Relaxed structures: LaZn4Ga2

Hydrostatic pressure was applied to LaZn4Ga2. The atoms and the lattice relaxed at each pressure.

LaZn4Ga2 (Cmmm), relaxed in PBEsol:
{"group": "Cmmm", "cell": {"a": 4.188, "b": 14.088, "c": 4.161}, "sites": [["Ga", "4j", 0, 0.4114, 0.5], ["La", "2a", 0, 0, 0], ["Zn", "4i", 0, 0.3072, 0], ["Zn", "4j", 0, 0.1873, 0.5]]}

LaZn4Ga2 (Cmmm), relaxed in HSE06:
{"group": "Cmmm", "cell": {"a": 4.234, "b": 14.509, "c": 4.212}, "sites": [["Ga", "4j", 0, 0.4129, 0.5], ["La", "2a", 0, 0, 0], ["Zn", "4i", 0, 0.3089, 0], ["Zn", "4j", 0, 0.1863, 0.5]]}

LaZn4Ga2 (Cmmm), at 5 GPa, relaxed in r2SCAN:
{"group": "Cmmm", "cell": {"a": 4.161, "b": 13.857, "c": 4.132}, "sites": [["Ga", "4j", 0, 0.4108, 0.5], ["La", "2a", 0, 0, 0], ["Zn", "4i", 0, 0.307, 0], ["Zn", "4j", 0, 0.1878, 0.5]]}

LaZn4Ga2 (Cmmm), at 5 GPa, relaxed in PBEsol:
{"group": "Cmmm", "cell": {"a": 4.109, "b": 13.873, "c": 4.083}, "sites": [["Ga", "4j", 0, 0.4118, 0.5], ["La", "2a", 0, 0, 0], ["Zn", "4i", 0, 0.3073, 0], ["Zn", "4j", 0, 0.1877, 0.5]]}

LaZn4Ga2 (Cmmm), at 5 GPa, relaxed in HSE06:
{"group": "Cmmm", "cell": {"a": 4.147, "b": 14.243, "c": 4.126}, "sites": [["Ga", "4j", 0, 0.413, 0.5], ["La", "2a", 0, 0, 0], ["Zn", "4i", 0, 0.3087, 0], ["Zn", "4j", 0, 0.1869, 0.5]]}

LaZn4Ga2 (Cmmm), at 10 GPa, relaxed in r2SCAN:
{"group": "Cmmm", "cell": {"a": 4.099, "b": 13.667, "c": 4.07}, "sites": [["Ga", "4j", 0, 0.411, 0.5], ["La", "2a", 0, 0, 0], ["Zn", "4i", 0, 0.307, 0], ["Zn", "4j", 0, 0.1881, 0.5]]}

LaZn4Ga2 (Cmmm), at 10 GPa, relaxed in PBEsol:
{"group": "Cmmm", "cell": {"a": 4.046, "b": 13.706, "c": 4.021}, "sites": [["Ga", "4j", 0, 0.4121, 0.5], ["La", "2a", 0, 0, 0], ["Zn", "4i", 0, 0.3074, 0], ["Zn", "4j", 0, 0.1879, 0.5]]}

LaZn4Ga2 (Cmmm), at 10 GPa, relaxed in HSE06:
{"group": "Cmmm", "cell": {"a": 4.084, "b": 14.017, "c": 4.061}, "sites": [["Ga", "4j", 0, 0.4131, 0.5], ["La", "2a", 0, 0, 0], ["Zn", "4i", 0, 0.3086, 0], ["Zn", "4j", 0, 0.1872, 0.5]]}

LaZn4Ga2 (Cmmm), at 20 GPa, relaxed in r2SCAN:
{"group": "Cmmm", "cell": {"a": 3.996, "b": 13.408, "c": 3.97}, "sites": [["Ga", "4j", 0, 0.4115, 0.5], ["La", "2a", 0, 0, 0], ["Zn", "4i", 0, 0.3072, 0], ["Zn", "4j", 0, 0.1885, 0.5]]}

LaZn4Ga2 (Cmmm), at 20 GPa, relaxed in PBEsol:
{"group": "Cmmm", "cell": {"a": 3.95, "b": 13.44, "c": 3.926}, "sites": [["Ga", "4j", 0, 0.4124, 0.5], ["La", "2a", 0, 0, 0], ["Zn", "4i", 0, 0.3076, 0], ["Zn", "4j", 0, 0.1882, 0.5]]}

LaZn4Ga2 (Cmmm), at 20 GPa, relaxed in HSE06:
{"group": "Cmmm", "cell": {"a": 3.986, "b": 13.67, "c": 3.963}, "sites": [["Ga", "4j", 0, 0.4131, 0.5], ["La", "2a", 0, 0, 0], ["Zn", "4i", 0, 0.3085, 0], ["Zn", "4j", 0, 0.1877, 0.5]]}
